Computed properties of Nb3Ru5RhAl3 (Pm)

This crystal was built from Nb3Ru5IrAl3 (Pm; itself made from RuAl by substitution) by replacing Ir by Rh.

How was it computed?
PBEsol: plane-wave DFT (VASP), gave the structure
SevenNet-l3i5: machine-learned potential, relaxed for itself

Computing times, on virtual CPUs of a shared Intel Xeon server
Method | k-points | One run
PBEsol (VASP) | 5×10×4 | 1.7 min on 6 CPUs
revTPSS (VASP) | 5×10×4 | 4.8 min on 6 CPUs
SevenNet-l3i5 | n/a | under 1 s on 1 CPU
One run is the wall time to compute the 12-atom cell from scratch, at fixed geometry with those k-points, plus any analysis of its bands, orbitals and charges, which differs between methods.

The density of states is a broadened average over interpolated bands, and can be 20% or more from the value at the Fermi level itself. The k-mesh alone can make changes of about 3% in the density of states, so its trend here is hardly resolved.

Where are the atoms?
The crystal is monoclinic, Pm (No. 6), with a = 6.799 Å, b = 3.086 Å, c = 8.627 Å, β = 107.9°. Its sites are Al 1a (0.998, 0, 0.499), 1a (0.334, 0, 0.835), 1a (0.667, 0, 0.166); Nb 1a (0.001, 0, 0.000), 1a (0.335, 0, 0.332), 1a (0.669, 0, 0.666); Ru 1b (0.997, 1/2, 0.254), 1b (0.005, 1/2, 0.748), 1b (0.661, 1/2, 0.917), 1b (0.338, 1/2, 0.080), 1b (0.671, 1/2, 0.415); Rh 1b (0.323, 1/2, 0.589).

What does the calculation predict?
Property | Method and value
Formation energy (eV/atom) | PBEsol gives −0.584, SevenNet-l3i5 gives −0.579
Volume per atom (Å³) | PBEsol gives 14.35, SevenNet-l3i5 gives 14.87
Bulk modulus (GPa) | SevenNet-l3i5 gives 235
Density of states within 0.4 eV of E_F (states/eV per atom) | PBEsol gives 0.51

It has no band gap in PBEsol, and the states at the Fermi level are mainly Nb d and Ru d.

What is known of its stability?
At 0 K, SevenNet-l3i5 finds no imaginary vibration in a supercell of 24 atoms.